Tetragonal LiNd2AgP4 from first principles

LiNd2AgP4 was built from LiNd2AgAs4 (P-4m2; itself made from NdAgAs2 by substitution) by replacing As by P.

How was it computed?
PBE: plane-wave DFT (VASP), gave the structure
PET-OMat-S: machine-learned potential, relaxed for itself

Computing times, on virtual CPUs of a shared server
Method | k-points | One run
PBE (VASP) | 9×9×3 | 3.2 min on 6 CPUs
PET-OMat-S | n/a | under 1 s on 1 CPU
One run is the wall time to compute the 8-atom cell from scratch, at fixed geometry with those k-points, plus any analysis of its bands, orbitals and charges, which differs between methods.

A machine-learned potential finds that this structure, once disturbed, distorts and gains at least 32 meV per atom. The density of states is a broadened average over interpolated bands, and can be 20% or more from the value at the Fermi level itself. The orbitals' densities at the program's own Fermi level add up to more than the PBE density of states. Two such values in three are over 10% too low, and some by half. The formation energy's elemental references include orthorhombic P. PBE: Without U the 4f levels lie too near the Fermi level. The spins were started parallel, and another order may lie lower.

What does the calculation predict?
Property | Method and value
Formation energy (eV/atom) | PBE gives −0.879, PET-OMat-S gives −0.885
Spin moment per atom (μB) | PBE gives 0.73
Volume per atom (Å³) | PBE gives 18.99, PET-OMat-S gives 19.37
Density of states at E_F (states/eV per atom) | PBE gives 0.64

It has no band gap in PBE, and the states at the Fermi level are mainly Nd f.

What is known of its stability?
At 0 K, PET-OMat-S finds it unstable, with imaginary vibration at the zone centre (down to 267i cm⁻¹).

Where are the atoms?
The crystal is tetragonal (P-4m2). Its primitive cell in extended XYZ format, in Å:
8
Lattice="3.83 0 0 0 3.83 0 0 0 10.3568" pbc="T T T"
Li 1.915 1.915 0
P 0 1.915 8.633
P 1.915 0 1.724
P 1.915 1.915 5.178
P 0 0 5.178
Ag 0 0 0
Nd 0 1.915 2.856
Nd 1.915 0 7.5